Relaxed structures: GaAs

In GaAs, a fraction x of the As atoms was replaced by P. Every composition used one cell of 8 atoms with 4 of these sites, and the atoms and the lattice relaxed.

Ga4AsP3 (P-43m), relaxed in LDA (Quantum ESPRESSO):
{"group": "P-43m", "cell": {"a": 5.443}, "sites": [["As", "1b", 0.5, 0.5, 0.5], ["Ga", "4e", 0.2455, 0.2455, 0.2455], ["P", "3d", 0, 0, 0.5]]}
